Magnetic moments of Ba2TiVO6 (C2/c)

The starting structure is that of Sr2TiMnO6 (I4/m), with Mn replaced by V, and Sr replaced by Ba.

Method
VASP relaxed the atoms and the lattice in PBE+U, with PBE PAW potentials (O, Ti_pv, V_pv, Ba_sv_GW), a 520 eV cutoff, Gaussian smearing of 0.05 eV, U = 3.25 eV on V d and 5×5×5 k-points along the computed cell's own vectors. r2SCAN was run once at that geometry, with no U, from the same starting spins. The spins are collinear and spin–orbit coupling is left out, so no moment has an orbital part. An atom's moment is the part within a sphere round it, so the atoms' moments needn't add up to the cell's. In a test, such moments on V to Ni lay typically 0.2 to 0.4 μB from measured ordered moments. In a test, a search of spin orders like the one below ended with antiparallel spins for three in four known antiferromagnets, and with parallel ones for seven in eight ferromagnets.

Computing times, on virtual CPUs of a shared Intel Xeon server
Method | k-points | Work | Runs | Total CPU time
PBE+U (VASP) | 5×5×5 | 1 cell of 20 atoms, relaxed | 26 | 32 h
r2SCAN (VASP) | 5×5×5 | 1 cell of 20 atoms, fixed geometry | 1 | 2.5 h
A total includes any relaxation, mostly from another method's geometry, and further runs for band edges, spin states, other properties or references, whose cells and meshes can differ.

The PBE+U formation energy is against the pure elements, each relaxed by the same method but with no U on V. It includes the fitted corrections of Wang et al. (2021) that the Materials Project uses: −0.687 eV for each O and −1.700 eV for each V. In a test on known compounds, such values lay typically 0.05 eV per atom from measured enthalpies, and over 0.18 in one case of ten. It doesn't show whether the crystal is stable against other compounds.

Structure
The crystal is monoclinic (C2/c). Its 20-atom cell in extended XYZ format, in Å:
20
Lattice="2.8553 -2.8553 -4.038 -0.0012 -5.7046 -0.0051 -8.5541 2.8469 -4.0237" pbc="T T T"
O -5.67 -0.025 -6.196
O -2.82 -2.881 -6.11
O -7.06 -1.425 -4.07
O -4.291 -4.355 -4.078
O -4.182 -1.549 -4.067
O -7.095 1.37 -4.063
O -2.876 -2.848 -1.973
O -0.027 -5.704 -1.886
O -1.405 -1.374 -4.004
O 1.364 -4.304 -4.012
O 1.399 -7.099 -4.019
O -1.515 -4.18 -4.016
Ti -5.756 0.043 -3.957
Ti 0.06 -5.772 -4.125
V 0.002 -0.008 -0.008
V -2.848 -2.865 -4.041
Ba -5.711 -2.861 -6.044
Ba -2.853 -5.708 -6.048
Ba -2.844 -0.021 -2.035
Ba 0.014 -2.869 -2.038

Spin moments in μB, in the same order of atoms:
PBE+U: −0.04 0.00 0.00 0.00 0.04 0.00 0.00 −0.04 0.00 0.00 0.00 0.04 0.00 0.00 1.01 −1.01 0.00 0.00 0.00 0.00
r2SCAN: −0.06 −0.01 0.01 −0.01 0.05 0.01 −0.01 −0.05 −0.01 0.01 0.01 0.06 0.00 0.00 0.97 −0.97 0.00 0.00 0.00 0.00

Results
Property | Method and value
Net spin moment of the 20-atom cell | PBE+U gives 0.00 μB, r2SCAN gives 0.00 μB
Formation energy | PBE+U gives −3.212 eV/atom
Volume | PBE+U gives 13.13 Å³ per atom

In PBE+U the state given has antiparallel spins that cancel, and a gap at the computed k-points. Its spins started with sizes of 3 μB on V. The cell was doubled to hold this order. The crystal was first relaxed from a start with parallel spins, and two other patterns of signs were then tried at that geometry. The lower lay 27 meV per atom of V below the first state, so it was relaxed in its turn and was taken further. The first had parallel spins, with a net moment of 2.00 μB for this cell. An order that wasn't tried may lie lower. While the symmetry was kept, the lowest of these states had partly filled d levels and no gap. So it was relaxed again with no symmetry, which lets the d orbitals fill otherwise. That lowered it by 43 meV per atom, and gave the structure and values here. The orders weren't compared again. Any distortions of under 0.02 Å were then averaged out. The crystal started in the space group I4/m and ended in C2/c. That change may belong to this one state at 0 K, and need not be seen in a sample.